Relaxed structures from a DFT study of Sb on Pb's site in Pb2ZrTiO6 (R3m)

They can include metastable forms and reference structures, such as a clean host or a free molecule. Learned potentials proposed many of the starting structures, and made any amorphous part.

A periodic cell (O36Pb11SbTi6Zr6, charge +1), relaxed in r2SCAN:
60
Lattice="5.7339 -6.621 -4.7477 -2.867 8.2762 -4.7477 5.7339 6.621 4.7477" pbc="T T T"
O 4.224 2.492 -7.462
Ti 2.908 1.7 -6.238
O 5.706 -1.59 -5.302
O 2.692 3.332 -5.305
O 1.503 5.906 -5.321
O 7.329 6.094 -5.281
O 4.194 0.82 -5.248
O 4.426 5.819 -5.207
Pb 5.841 3.225 -4.889
Pb 3.029 -1.553 -4.83
Pb 0.081 3.369 -4.806
Sb 8.074 8.035 -4.684
Zr 5.81 0.013 -3.873
Zr 8.641 4.919 -3.897
Zr 2.9 5.007 -3.918
O 8.486 6.824 -3.019
O 7.262 9.022 -3.037
O 4.269 -0.878 -2.889
O 5.662 1.802 -2.872
O 1.27 4.215 -2.906
O 6.979 4.233 -2.887
O 1.469 9.08 -2.914
O 3.026 -3.239 -2.805
O 4.232 4.073 -2.76
O 2.771 6.74 -2.809
O 4.184 9.128 -2.804
O 7.262 -0.8 -2.724
Pb 5.49 -3.275 -2.54
Pb 8.873 1.618 -2.497
Pb 2.999 1.772 -2.462
Pb 0.152 6.61 -2.493
Pb 5.765 6.542 -2.442
Ti 8.522 -1.683 -1.602
Ti 2.808 -1.61 -1.491
Ti 0.035 3.338 -1.471
Ti 5.767 3.315 -1.54
Ti 2.9 8.297 -1.538
O 2.973 0.043 -0.561
O 7.172 2.519 -0.576
O 1.512 2.631 -0.559
O 5.624 5.003 -0.562
O 7.122 7.433 -0.632
O 1.345 7.569 -0.56
O 2.666 10.016 -0.581
O 8.899 0.038 -0.517
O 4.334 2.517 -0.522
O 10.07 2.567 -0.517
O 4.22 7.519 -0.501
O 4.401 12.364 -0.504
Pb 3.113 4.939 -0.199
Pb 5.505 0.039 -0.106
Zr 8.478 1.731 0.843
Zr 2.738 1.638 0.866
Zr 5.822 6.654 0.888
O 4.234 5.825 1.832
O 7.29 5.703 1.889
O 5.717 8.421 1.887
O 4.308 10.707 1.947
O 3.031 3.419 1.972
Pb 5.603 3.34 2.247

A periodic cell (O36Pb11SbTi6Zr6, atomic moments summing to 0.6 μB), relaxed in r2SCAN:
60
Lattice="5.7339 -6.621 -4.7477 -2.867 8.2762 -4.7477 5.7339 6.621 4.7477" pbc="T T T"
Sb 2.966 1.695 -9.252
O 4.093 2.445 -7.738
O 1.412 2.596 -7.214
Ti 2.776 1.693 -6.138
O 4.304 0.729 -5.403
O 5.835 -1.665 -5.293
O 1.393 5.681 -5.323
O 4.237 5.824 -5.315
O 7.063 5.75 -5.27
O 3.077 3.24 -5.144
Pb 5.656 3.383 -4.796
Zr 5.665 0.042 -3.895
Zr 2.818 4.967 -3.884
Zr 8.563 4.97 -3.919
O 8.466 6.876 -3.026
O 4.213 -0.959 -2.884
O 7.147 -0.879 -2.858
O 5.615 1.799 -2.881
O 4.455 4.273 -2.852
O 2.89 6.75 -2.872
O 4.18 9.153 -2.873
O 1.383 4.027 -2.82
O 7.125 4.092 -2.803
O -1.332 4.29 -2.823
O 1.475 9.091 -2.776
Pb 5.83 -3.136 -2.494
Pb -0.066 6.547 -2.45
Pb 2.75 1.611 -2.429
Pb 8.597 1.632 -2.441
Pb 5.607 6.487 -2.44
Ti 2.869 -1.653 -1.493
Ti 8.629 -1.671 -1.507
Ti -0.034 3.308 -1.506
Ti 5.718 3.298 -1.487
Ti 2.838 8.256 -1.495
O 1.309 2.348 -0.561
O 4.214 2.545 -0.561
O 9.908 2.632 -0.571
O 4.3 7.426 -0.579
O 4.328 12.348 -0.57
O 2.952 -0.028 -0.546
O 8.45 0.001 -0.537
O 7.061 2.441 -0.528
O 5.756 4.968 -0.504
O 1.474 7.431 -0.507
O 2.943 9.919 -0.504
O 7.21 7.443 -0.403
Pb 5.883 0.009 -0.078
Pb 8.524 4.929 -0.065
Pb 2.761 5.017 -0.052
Pb 5.648 9.946 -0.089
Zr 8.742 1.589 0.878
Zr 2.93 1.665 0.861
Zr 5.691 6.608 0.923
O 8.429 3.407 1.82
O 2.722 3.41 1.877
O 4.102 5.798 1.911
O 7.237 5.814 1.942
O 5.552 8.414 1.88
Pb 5.974 3.19 2.22

A periodic cell (O36Pb11SbTi6Zr6, charge -1), relaxed in r2SCAN:
60
Lattice="5.7339 -6.621 -4.7477 -2.867 8.2762 -4.7477 5.7339 6.621 4.7477" pbc="T T T"
O 4.163 2.126 -7.772
O 3.039 -0.225 -7.016
Ti 2.864 1.569 -6.12
O 5.584 -1.58 -5.372
O 2.877 3.354 -5.388
O 7.073 5.49 -5.402
O 4.359 5.749 -5.278
O 1.587 5.914 -5.313
O 4.338 1.011 -5.106
O -1.226 5.747 -5.141
Pb 3.063 -1.684 -5.008
Pb 5.736 3.425 -4.835
Sb 8.443 8.172 -4.578
Zr 5.846 0.003 -3.889
Zr 2.836 4.905 -3.897
Zr 8.555 5.208 -3.93
O 7.307 8.817 -2.952
O 4.254 -0.865 -2.916
O 7.123 4.008 -2.869
O 4.388 4.071 -2.871
O 1.274 4.158 -2.859
O 2.959 6.689 -2.86
O 1.538 9.089 -2.887
O 7.247 -0.999 -2.825
O 4.335 8.995 -2.815
O 3.042 -3.347 -2.705
O 5.669 1.666 -2.713
Pb 3.164 1.469 -2.578
Pb 8.729 1.994 -2.595
Pb -0.085 6.51 -2.495
Pb 5.718 -3.242 -2.441
Pb 5.542 6.664 -2.442
Ti 2.84 -1.744 -1.58
Ti 8.6 -1.645 -1.53
Ti 0.056 3.261 -1.543
Ti 5.785 3.312 -1.495
Ti 2.87 8.262 -1.495
O 3.081 0.016 -0.624
O 9.939 2.662 -0.568
O 5.718 4.988 -0.56
O 2.958 9.897 -0.562
O 8.797 -0.102 -0.5
O 7.159 2.488 -0.477
O 4.298 2.579 -0.496
O 1.449 2.662 -0.508
O 4.315 7.431 -0.524
O 1.473 7.455 -0.531
O 7.176 7.529 -0.385
Pb 5.614 -0.125 -0.113
Pb 2.999 4.803 -0.098
Pb 5.538 9.938 -0.12
Zr 2.76 1.551 0.765
Zr 8.594 1.64 0.819
Zr 5.786 6.575 0.957
O 4.291 10.647 1.805
O 2.884 3.268 1.856
O 4.262 5.579 1.878
O 5.632 8.379 1.917
O 7.267 5.694 1.996
Pb 5.449 3.11 2.146

A periodic cell (O36Pb11SbTi6Zr6, charge +3), relaxed in r2SCAN:
60
Lattice="5.7339 -6.621 -4.7477 -2.867 8.2762 -4.7477 5.7339 6.621 4.7477" pbc="T T T"
O 3.14 0.328 -8.015
O 1.834 2.51 -8.003
O 4.38 2.56 -7.447
Ti 2.864 1.664 -6.14
O 4.213 0.7 -5.344
O 7.126 5.709 -5.339
O 4.277 5.797 -5.311
O 5.695 -1.751 -5.206
O 2.854 3.221 -5.203
O 1.319 5.826 -5.194
Pb 5.689 3.406 -4.812
Sb -2.301 8.602 -4.302
Zr 8.572 4.965 -4.013
Zr 5.695 0.016 -3.874
Zr 2.791 4.964 -3.892
O 5.659 1.794 -2.925
O 4.399 4.127 -2.908
O -1.249 4.342 -2.883
O 2.928 6.714 -2.874
O 7.165 -0.875 -2.825
O 7.167 4.117 -2.786
O 4.435 8.992 -2.765
O 1.68 9.134 -2.817
O 4.151 -0.774 -2.728
Pb 5.971 -3.114 -2.577
Pb 8.569 1.638 -2.598
Pb 2.923 1.846 -2.581
O 1.496 4.004 -2.62
Pb 0.039 6.511 -2.494
Pb 5.527 6.603 -2.54
Ti 2.87 -1.735 -1.564
Ti -0.161 3.337 -1.598
Ti 8.663 -1.617 -1.523
Ti 5.778 3.352 -1.543
Ti 2.859 8.268 -1.498
O 9.786 2.619 -0.751
O 4.157 2.472 -0.682
O 7.137 7.423 -0.688
O 4.294 12.196 -0.716
O 8.492 -0.009 -0.569
O 4.266 7.303 -0.587
O 1.454 7.399 -0.553
O 7.019 2.41 -0.484
O 5.678 4.91 -0.522
O 0.998 2.072 -0.37
O 3.005 9.789 -0.365
O 2.372 -0.148 -0.266
Pb 2.872 5.125 -0.161
Pb 5.547 9.968 -0.225
Pb 5.975 -0.066 -0.136
Pb 8.611 4.976 -0.103
Zr 8.613 1.677 0.765
Zr 3.156 1.759 0.918
Zr 5.726 6.677 0.856
O 2.768 3.449 1.839
O 8.642 3.418 1.849
O 5.562 8.461 1.777
O 7.152 5.68 1.892
O 4.196 5.761 1.897
Pb 5.856 3.565 2.111

A periodic cell (O78Pb25SbTi13Zr13, charge +1), relaxed in r2SCAN:
130
Lattice="11.4679 -3.3105 4.7477 8.6009 1.6552 -9.4954 2.867 8.2762 9.4954" pbc="T T T"
Sb 8.608 1.661 -9.136
O 9.89 2.409 -7.756
Ti 8.604 1.653 -6.141
O 7.167 0.823 -5.342
O 10.039 0.824 -5.335
O 12.908 0.817 -5.324
O 15.771 0.831 -5.323
O 8.602 3.311 -5.338
Pb 11.503 3.334 -4.771
Zr 11.485 -0.008 -3.868
Zr 17.146 0.034 -3.912
Zr 8.608 4.978 -3.867
O 18.78 -0.916 -3.011
O 12.998 -0.886 -2.87
O 15.7 -0.884 -2.862
O 17.211 1.741 -2.861
O 5.736 1.759 -2.882
O 11.478 1.752 -2.879
O 7.081 4.092 -2.88
O 10.124 4.083 -2.881
O 12.82 4.086 -2.878
Pb 8.605 1.656 -2.429
Pb 14.33 1.67 -2.429
Pb 11.478 6.662 -2.446
Ti 14.328 -1.65 -1.491
Ti 5.747 3.316 -1.516
Ti 11.466 3.299 -1.512
Ti 17.2 3.311 -1.499
O 2.883 0.004 -0.577
O 8.597 0.006 -0.574
O 14.342 0.003 -0.566
O 4.301 2.487 -0.578
O 7.172 2.486 -0.581
O 10.03 2.481 -0.58
O 12.903 2.483 -0.578
O 15.768 2.481 -0.571
O 18.642 2.489 -0.572
O 11.467 4.961 -0.573
O 17.193 4.969 -0.575
O 10.027 7.429 -0.576
O 12.911 7.421 -0.58
Pb 5.756 -0.025 -0.048
Pb 11.469 0.008 -0.03
Pb 17.168 0.022 -0.024
Pb 8.585 4.97 -0.046
Pb 14.358 4.976 -0.046
Zr 2.93 1.69 0.834
Zr 11.469 6.555 0.835
Zr 8.6 1.658 0.881
Zr 14.33 1.666 0.883
O 11.48 8.446 1.736
O 11.467 -1.54 1.863
O 4.371 0.773 1.885
O 7.071 0.78 1.869
O 10.118 0.789 1.874
O 12.811 0.794 1.876
O 15.856 0.782 1.869
O 2.857 3.397 1.887
O 8.602 3.421 1.871
O 14.33 3.426 1.874
O 20.064 3.406 1.879
O 18.718 5.732 1.874
O 7.255 5.76 1.875
O 9.952 5.762 1.884
O 12.982 5.763 1.888
O 15.675 5.769 1.875
Pb 8.642 -1.667 2.303
Pb 14.307 -1.662 2.299
Pb 5.752 3.321 2.32
Pb 11.468 3.277 2.313
Pb 17.231 3.322 2.309
Pb 8.487 8.216 2.295
Pb 14.446 8.206 2.294
Ti 5.731 0.01 3.236
Ti 8.607 4.963 3.245
Ti 14.333 4.958 3.246
Ti 11.469 -0.013 3.252
Ti 20.084 4.974 3.255
O 10.023 -0.813 4.169
O 12.915 -0.808 4.17
O 5.725 1.656 4.173
O 11.467 1.66 4.178
O 17.211 1.655 4.172
O 4.302 4.136 4.179
O 7.169 4.129 4.168
O 10.035 4.139 4.181
O 12.902 4.135 4.182
O 15.77 4.139 4.175
O 18.631 4.137 4.179
O 8.592 6.622 4.175
O 14.347 6.622 4.176
O 20.043 6.624 4.17
Pb 8.616 1.672 4.704
Pb 14.318 1.668 4.705
Pb 5.729 6.619 4.717
Pb 11.469 6.597 4.731
Pb 17.21 6.593 4.706
Zr 5.747 3.315 5.63
Zr 11.468 3.319 5.624
Zr 17.187 3.301 5.616
Zr 8.592 8.274 5.629
O 7.263 2.422 6.619
O 9.962 2.414 6.623
O 12.971 2.411 6.626
O 15.669 2.426 6.62
O 5.751 5.063 6.621
O 11.472 5.071 6.623
O 17.223 5.058 6.625
O 4.394 7.388 6.611
O 7.087 7.397 6.625
O 10.123 7.401 6.616
O 12.822 7.399 6.619
Pb 11.481 0.123 7.045
Pb 8.585 4.984 7.061
Pb 14.336 4.976 7.078
Ti 14.345 1.664 8.001
Ti 5.724 6.631 8.002
Ti 11.476 6.625 7.995
O 12.898 0.834 8.924
O 14.335 3.316 8.926
O 7.171 5.796 8.924
O 10.032 5.804 8.923
O 12.903 5.796 8.928
O 15.765 5.794 8.928
O 18.632 5.785 8.924
Pb 11.474 3.317 9.465
Zr 8.618 4.96 10.365
Zr 14.336 4.969 10.391
O 12.805 4.085 11.362
O 8.582 6.719 11.367

A periodic cell (O78Pb25SbTi13Zr13, charge -1), relaxed in r2SCAN:
130
Lattice="11.4679 -3.3105 4.7477 8.6009 1.6552 -9.4954 2.867 8.2762 9.4954" pbc="T T T"
Sb 8.667 1.672 -9.3
O 10.187 2.569 -6.963
Ti 8.662 1.678 -6.113
O 7.065 0.818 -5.405
O 15.738 0.806 -5.278
O 12.831 0.862 -5.314
O 9.855 0.677 -5.091
O 8.392 3.241 -5.122
Pb 11.459 3.404 -4.898
Zr 17.221 -0.024 -3.886
Zr 11.505 0.014 -3.841
Zr 8.588 4.959 -3.834
O 18.956 -0.79 -3.01
O 13.03 -0.885 -2.856
O 5.7 1.748 -2.869
O 17.206 1.707 -2.856
O 15.766 -0.904 -2.795
O 11.404 1.72 -2.783
O 10.103 4.118 -2.796
O 12.845 4.066 -2.808
O 7.013 4.161 -2.813
Pb 8.729 1.67 -2.408
Pb 14.368 1.685 -2.419
Pb 11.416 6.643 -2.417
Ti 14.326 -1.647 -1.471
Ti 5.734 3.306 -1.47
Ti 11.494 3.328 -1.496
Ti 17.187 3.313 -1.491
O 3.105 -0.014 -0.586
O 8.689 -0.002 -0.565
O 12.918 2.482 -0.558
O 15.763 2.468 -0.557
O 18.633 2.479 -0.57
O 17.197 4.954 -0.572
O 9.923 7.28 -0.574
O 12.901 7.498 -0.58
O 14.328 -0.013 -0.532
O 4.302 2.479 -0.549
O 7.152 2.462 -0.538
O 10.051 2.496 -0.52
O 11.531 4.986 -0.521
Pb 5.605 0.049 -0.053
Pb 11.437 0.044 -0.034
Pb 17.232 -0.005 -0.017
Pb 14.299 4.974 -0.032
Pb 8.614 5.065 -0.025
Zr 2.62 1.481 0.887
Zr 8.561 1.694 0.893
Zr 14.322 1.668 0.901
Zr 17.203 6.623 0.873
Zr 11.463 6.653 0.869
O 4.418 0.849 1.848
O 2.946 3.349 1.828
O 11.637 8.538 1.767
O 11.473 -1.538 1.9
O 7.131 0.7 1.923
O 10.083 0.753 1.87
O 12.769 0.83 1.872
O 15.789 0.751 1.927
O 8.673 3.417 1.924
O 14.326 3.445 1.884
O 20.024 3.412 1.861
O 18.686 5.708 1.876
O 7.278 5.775 1.881
O 9.989 5.802 1.918
O 12.98 5.814 1.888
O 15.653 5.8 1.89
Pb 5.4 3.15 2.195
Pb 14.469 -1.63 2.303
Pb 8.612 -1.512 2.297
Pb 17.259 3.292 2.331
Pb 11.381 3.356 2.318
Pb 14.415 8.11 2.317
Pb 8.501 8.21 2.328
Ti 11.473 0.026 3.233
Ti 5.712 -0.015 3.253
Ti 8.546 4.927 3.28
Ti 14.344 4.923 3.273
Ti 20.052 4.985 3.264
O 10.005 -0.799 4.156
O 12.968 -0.661 4.192
O 5.703 1.632 4.184
O 17.147 1.638 4.234
O 11.417 1.682 4.163
O 4.237 4.031 4.188
O 10.02 4.14 4.217
O 18.597 4.084 4.165
O 12.881 4.171 4.204
O 15.772 4.161 4.205
O 8.553 6.617 4.184
O 14.33 6.622 4.189
O 19.879 6.577 4.217
O 7.179 4.15 4.251
Pb 14.321 1.456 4.693
Pb 8.599 1.664 4.714
Pb 11.561 6.606 4.725
Pb 17.28 6.556 4.718
Pb 5.805 6.656 4.712
Zr 5.715 3.303 5.615
Zr 11.478 3.307 5.631
Zr 8.667 8.264 5.614
Zr 17.152 3.268 5.66
O 7.237 2.391 6.625
O 9.949 2.386 6.616
O 17.238 5.049 6.631
O 5.72 5.053 6.626
O 7.15 7.334 6.603
O 4.446 7.437 6.634
O 10.199 7.42 6.619
O 12.926 2.316 6.663
O 15.663 2.424 6.71
O 11.464 5.024 6.672
O 12.926 7.26 6.683
Pb 11.419 0.09 7.072
Pb 8.601 4.975 7.05
Pb 14.313 5.062 7.098
Ti 14.308 1.683 8.008
Ti 5.744 6.6 7.968
Ti 11.482 6.621 8.025
O 12.904 0.685 8.926
O 7.168 5.739 8.909
O 10.035 5.796 8.94
O 15.728 5.774 8.921
O 14.28 3.246 9.007
O 12.885 5.743 8.989
O 18.57 5.733 8.976
Pb 11.47 3.352 9.481
Zr 14.341 4.976 10.45
O 12.796 4.045 11.393
O 8.504 6.71 11.391

A periodic cell (O78Pb25SbTi13Zr13, atomic moments summing to 0.6 μB), relaxed in r2SCAN:
130
Lattice="11.4679 -3.3105 4.7477 8.6009 1.6552 -9.4954 2.867 8.2762 9.4954" pbc="T T T"
Sb 8.528 1.64 -9.285
O 10.081 2.511 -7.235
Ti 8.639 1.688 -6.142
O 7.096 0.811 -5.415
O 15.735 0.839 -5.292
O 12.839 0.878 -5.33
O 9.912 0.706 -5.213
O 8.461 3.272 -5.199
Pb 11.486 3.372 -4.807
Zr 11.483 0.016 -3.852
Zr 17.153 0.035 -3.9
Zr 8.575 4.969 -3.852
O 18.877 -0.824 -3.041
O 13.027 -0.838 -2.867
O 17.211 1.738 -2.851
O 5.727 1.78 -2.898
O 11.415 1.764 -2.851
O 12.834 4.071 -2.859
O 15.74 -0.887 -2.817
O 7.042 4.161 -2.819
O 10.133 4.157 -2.842
Pb 8.615 1.641 -2.414
Pb 14.316 1.707 -2.426
Pb 11.336 6.619 -2.442
Ti 14.322 -1.631 -1.482
Ti 5.712 3.321 -1.485
Ti 11.453 3.316 -1.501
Ti 17.181 3.333 -1.497
O 2.989 0.002 -0.561
O 8.643 0.018 -0.583
O 4.289 2.477 -0.577
O 7.145 2.471 -0.564
O 10.027 2.501 -0.56
O 12.893 2.481 -0.58
O 15.748 2.502 -0.568
O 18.629 2.512 -0.561
O 17.168 4.98 -0.582
O 9.967 7.368 -0.581
O 12.892 7.473 -0.584
O 14.339 0.005 -0.54
O 11.49 4.981 -0.543
Pb 5.637 0.047 -0.053
Pb 11.429 0.023 -0.032
Pb 17.173 0.021 -0.019
Pb 8.559 5.04 -0.029
Pb 14.339 4.986 -0.036
Zr 2.737 1.584 0.895
Zr 8.563 1.689 0.884
Zr 14.308 1.673 0.889
Zr 11.456 6.596 0.853
O 11.554 8.518 1.702
O 4.416 0.85 1.841
O 2.95 3.398 1.841
O 11.488 -1.531 1.888
O 7.103 0.74 1.901
O 10.081 0.759 1.858
O 12.768 0.842 1.88
O 15.822 0.796 1.893
O 8.64 3.433 1.885
O 14.31 3.448 1.871
O 20.108 3.427 1.854
O 18.675 5.693 1.868
O 7.244 5.774 1.869
O 9.949 5.817 1.914
O 12.971 5.813 1.905
O 15.65 5.789 1.867
Pb 14.395 -1.687 2.318
Pb 8.632 -1.558 2.297
Pb 5.562 3.26 2.278
Pb 11.424 3.305 2.322
Pb 17.195 3.313 2.314
Pb 8.499 8.229 2.306
Pb 14.388 8.188 2.316
Ti 5.707 0.019 3.235
Ti 11.471 0.015 3.244
Ti 8.565 4.955 3.258
Ti 14.324 4.956 3.259
Ti 20.032 4.992 3.254
O 10.01 -0.824 4.145
O 12.935 -0.693 4.21
O 17.144 1.646 4.221
O 5.692 1.667 4.168
O 11.404 1.687 4.158
O 4.261 4.106 4.187
O 7.151 4.131 4.177
O 10.002 4.146 4.204
O 18.611 4.088 4.158
O 12.879 4.166 4.189
O 15.775 4.165 4.17
O 8.529 6.62 4.188
O 14.353 6.627 4.191
O 19.934 6.607 4.194
Pb 14.319 1.539 4.705
Pb 8.603 1.705 4.7
Pb 11.526 6.627 4.727
Pb 17.221 6.594 4.712
Pb 5.785 6.661 4.719
Zr 5.723 3.332 5.624
Zr 11.464 3.33 5.63
Zr 17.148 3.301 5.639
Zr 8.635 8.285 5.606
O 7.248 2.424 6.608
O 9.951 2.405 6.618
O 12.929 2.35 6.631
O 5.78 5.08 6.623
O 17.212 5.079 6.611
O 4.424 7.434 6.629
O 7.117 7.414 6.618
O 10.168 7.438 6.612
O 15.644 2.472 6.675
O 11.478 5.056 6.656
O 12.876 7.335 6.654
Pb 11.422 0.12 7.059
Pb 8.544 5.01 7.062
Pb 14.318 5.011 7.094
Ti 14.309 1.676 8.005
Ti 5.7 6.616 7.993
Ti 11.472 6.623 8.015
O 12.891 0.756 8.906
O 7.163 5.784 8.915
O 10.031 5.808 8.938
O 15.737 5.792 8.91
O 18.587 5.767 8.947
O 14.267 3.295 8.963
O 12.89 5.795 8.972
Pb 11.464 3.344 9.47
Zr 8.598 4.986 10.368
Zr 14.335 4.977 10.42
O 12.788 4.112 11.388
O 8.52 6.726 11.389

A periodic cell (O78Pb25SbTi13Zr13, charge +3), relaxed in r2SCAN:
130
Lattice="11.4679 -3.3105 4.7477 8.6009 1.6552 -9.4954 2.867 8.2762 9.4954" pbc="T T T"
O 10.169 2.366 -7.271
Ti 8.693 1.725 -6.151
O 7.156 0.776 -5.467
O 15.706 0.605 -5.358
O 12.835 0.895 -5.351
O 9.91 0.534 -5.327
O 8.74 3.142 -5.038
Pb 11.42 3.389 -4.827
Sb 19.585 -1.129 -4.572
Zr 11.473 0.006 -3.878
Zr 8.562 4.988 -3.866
Zr 16.977 0.159 -3.849
O 18.868 -0.568 -2.85
O 5.586 1.765 -2.898
O 11.358 1.761 -2.888
O 15.819 -1.051 -2.802
O 13.076 -0.759 -2.843
O 17.02 1.803 -2.842
O 7.172 3.971 -2.785
O 10.182 4.242 -2.782
O 12.932 3.991 -2.744
Pb 11.471 6.733 -2.601
Pb 8.586 1.761 -2.482
Pb 14.173 1.753 -2.405
Ti 14.307 -1.647 -1.489
Ti 5.703 3.304 -1.499
Ti 17.17 3.316 -1.457
Ti 11.419 3.354 -1.483
O 10.009 7.13 -0.713
O 12.976 7.299 -0.685
O 9.973 2.503 -0.582
O 4.116 2.582 -0.631
O 8.809 -0.075 -0.451
O 14.468 -0.068 -0.459
O 12.802 2.292 -0.508
O 18.558 2.311 -0.548
O 7.059 2.357 -0.518
O 15.7 2.556 -0.532
O 17.38 4.903 -0.462
O 3.169 -0.149 -0.448
O 11.578 4.851 -0.372
Pb 11.276 -0.08 -0.256
Pb 5.683 -0.073 -0.105
Pb 17.108 0.087 -0.071
Pb 8.592 5.021 -0.1
Pb 14.308 5.043 -0.086
Zr 11.484 6.721 0.729
Zr 2.853 1.538 0.927
Zr 14.224 1.628 0.912
Zr 8.546 1.679 0.862
Zr 17.225 6.58 0.885
O 11.434 8.794 1.158
O 11.305 -1.545 1.832
O 2.719 3.381 1.757
O 8.662 3.438 1.832
O 4.519 0.928 1.901
O 15.95 0.945 1.852
O 14.283 3.401 1.898
O 19.883 3.437 1.868
O 15.735 5.69 1.901
O 7.311 5.803 1.899
O 10.097 5.773 1.934
O 13.004 5.921 1.917
O 7.223 0.65 1.964
O 10.208 0.921 1.985
O 18.87 5.975 2.009
Pb 11.323 3.61 2.145
Pb 14.455 -1.734 2.214
Pb 8.473 -1.619 2.159
O 13.031 0.528 2.185
Pb 17.001 3.224 2.219
Pb 8.445 8.332 2.231
Pb 5.639 3.354 2.266
Pb 14.406 8.215 2.278
Ti 11.397 0.07 3.099
Ti 5.707 0.024 3.237
Ti 14.303 4.948 3.235
Ti 20.078 4.855 3.183
Ti 8.567 4.996 3.227
O 7.182 4.079 4.14
O 17.28 1.63 4.198
O 4.253 3.946 4.152
O 10.002 3.987 4.172
O 15.764 4.081 4.179
O 12.871 4.189 4.182
O 14.507 6.576 4.229
O 10.067 -1.02 4.258
O 5.878 1.56 4.285
O 18.706 4.269 4.285
O 8.669 6.532 4.273
O 12.525 -1.733 4.359
O 11.643 1.387 4.406
O 20.675 6.49 4.357
Pb 17.042 6.512 4.649
Pb 14.305 1.614 4.658
Pb 8.547 1.866 4.662
Pb 5.773 6.673 4.673
Pb 11.445 6.655 4.671
Zr 5.716 3.301 5.622
Zr 11.473 3.328 5.592
Zr 17.178 3.293 5.614
Zr 8.65 8.288 5.578
O 5.787 5.08 6.53
O 11.427 5.048 6.642
O 17.109 5.04 6.627
O 7.197 7.348 6.648
O 10.239 7.529 6.644
O 10.058 2.318 6.674
O 15.771 2.282 6.657
O 13.03 2.515 6.688
O 7.36 2.613 6.661
O 12.972 7.281 6.723
O 4.479 7.47 6.668
Pb 11.46 0.263 6.941
Pb 8.501 4.96 6.996
Pb 14.267 4.985 7.031
Ti 14.326 1.675 7.978
Ti 5.773 6.608 7.977
Ti 11.454 6.602 7.972
O 7.189 5.609 8.889
O 12.875 5.641 8.935
O 18.573 5.64 8.936
O 15.723 5.844 8.923
O 12.879 0.842 8.952
O 14.473 3.233 8.973
O 10.052 5.852 8.973
Pb 11.496 3.394 9.381
Zr 14.365 4.982 10.391
O 8.488 6.729 11.32
O 12.965 3.887 11.361

A periodic cell (O78Pb25SbTi13Zr13, charge +2, atomic moments summing to 0.8 μB), relaxed in r2SCAN:
130
Lattice="11.4679 -3.3105 4.7477 8.6009 1.6552 -9.4954 2.867 8.2762 9.4954" pbc="T T T"
O 10.083 2.505 -7.542
Ti 8.643 1.665 -6.171
O 7.165 0.822 -5.441
O 10.007 0.773 -5.304
O 15.734 0.78 -5.252
O 12.892 0.875 -5.322
O 8.596 3.284 -5.296
Pb 11.538 3.324 -4.746
Zr 11.516 -0.011 -3.862
Zr 17.235 0.017 -3.914
Zr 8.63 4.959 -3.865
O 19.008 -0.775 -3.149
O 13.072 -0.826 -2.855
O 17.227 1.734 -2.852
O 5.734 1.785 -2.921
O 11.469 1.752 -2.885
O 10.157 4.103 -2.858
O 15.817 -0.932 -2.832
O 7.104 4.086 -2.827
O 12.866 4.079 -2.824
Pb 11.46 6.704 -2.491
Pb 8.654 1.639 -2.445
Pb 14.363 1.674 -2.421
Ti 14.345 -1.646 -1.489
Ti 5.798 3.334 -1.526
Ti 11.474 3.319 -1.487
Ti 17.222 3.293 -1.49
O 4.213 2.462 -0.668
O 12.931 7.25 -0.665
O 10.018 2.463 -0.611
O 15.773 2.491 -0.553
O 17.224 4.985 -0.581
O 10.023 7.369 -0.598
O 8.628 -0.006 -0.541
O 14.409 -0.028 -0.525
O 7.13 2.427 -0.547
O 12.877 2.398 -0.539
O 18.638 2.479 -0.546
O 11.462 4.896 -0.473
O 2.466 -0.13 -0.339
Pb 11.49 0.003 -0.05
Pb 17.181 0.048 -0.053
Pb 5.941 -0.062 -0.047
Pb 8.646 5.033 -0.045
Pb 14.334 4.99 -0.04
Sb 0.478 0.271 0.326
Zr 11.49 6.629 0.825
Zr 8.646 1.694 0.88
Zr 14.334 1.683 0.904
Zr 3.082 1.75 0.894
Zr 17.215 6.612 0.88
O 11.708 8.56 1.594
O 10.254 0.898 1.844
O 11.387 -1.548 1.877
O 7.196 0.735 1.917
O 4.5 0.814 1.871
O 15.88 0.78 1.852
O 2.889 3.444 1.876
O 8.633 3.445 1.867
O 14.27 3.42 1.901
O 20.027 3.393 1.872
O 15.7 5.728 1.889
O 18.729 5.731 1.869
O 7.285 5.779 1.896
O 9.991 5.823 1.925
O 13 5.819 1.902
O 12.968 0.609 1.99
Pb 14.405 -1.521 2.178
Pb 8.575 -1.677 2.281
Pb 5.853 3.348 2.349
Pb 17.3 3.345 2.298
Pb 11.471 3.382 2.311
Pb 14.419 8.212 2.287
Pb 8.483 8.25 2.305
Ti 11.402 0.015 3.229
Ti 5.76 -0.004 3.27
Ti 8.63 4.991 3.268
Ti 14.356 4.977 3.262
Ti 20.109 4.984 3.252
O 9.885 -0.683 4.083
O 11.545 1.622 4.207
O 17.211 1.623 4.207
O 5.785 1.662 4.191
O 7.197 4.126 4.172
O 10.062 4.137 4.178
O 15.755 4.087 4.188
O 18.641 4.135 4.175
O 4.333 4.152 4.204
O 12.919 4.159 4.208
O 8.591 6.607 4.239
O 14.397 6.626 4.196
O 20.042 6.624 4.155
O 12.606 -1.125 4.389
Pb 8.611 1.646 4.714
Pb 14.369 1.811 4.691
Pb 5.727 6.645 4.719
Pb 11.486 6.628 4.734
Pb 17.282 6.634 4.714
Zr 5.769 3.31 5.645
Zr 11.48 3.32 5.629
Zr 17.219 3.317 5.621
Zr 8.587 8.275 5.653
O 7.282 2.429 6.637
O 9.978 2.423 6.638
O 13.006 2.461 6.639
O 15.699 2.457 6.643
O 5.857 5.086 6.615
O 11.432 5.08 6.634
O 17.238 5.069 6.627
O 4.358 7.322 6.626
O 10.166 7.464 6.619
O 12.868 7.382 6.654
O 7.056 7.522 6.746
Pb 11.564 0.109 7.035
Pb 8.636 4.917 7.066
Pb 14.339 4.96 7.082
Ti 14.383 1.675 8.014
Ti 5.726 6.564 7.991
Ti 11.502 6.616 8.001
O 12.919 0.837 8.938
O 14.371 3.319 8.933
O 18.629 5.741 8.941
O 12.899 5.762 8.934
O 15.78 5.809 8.95
O 10.015 5.85 8.931
O 7.144 5.827 8.976
Pb 11.474 3.279 9.457
Zr 14.337 4.977 10.407
O 12.829 4.021 11.364
O 8.632 6.711 11.397
